Relaxed structures: SrCaVO4

In SrCaVO4, every Sr atom was replaced by Ba or Pb. Each began in the structure of SrCaVO4, and the atoms and the lattice relaxed within its symmetry.

BaCaVO4 (I4mm), held on the lattice of SrCaVO4, spin-polarized, relaxed in LDA (Quantum ESPRESSO):
{"group": "I4mm", "cell": {"a": 3.699, "c": 12.094}, "sites": [["Ba", "2a", 0, 0, 0.3506], ["Ca", "2a", 0, 0, 0.6415], ["O", "2a", 0, 0, 0.1552], ["O", "2a", 0, 0, 0.8356], ["O", "4b", 0, 0.5, 0.0072], ["V", "2a", 0, 0, 0.0028]]}
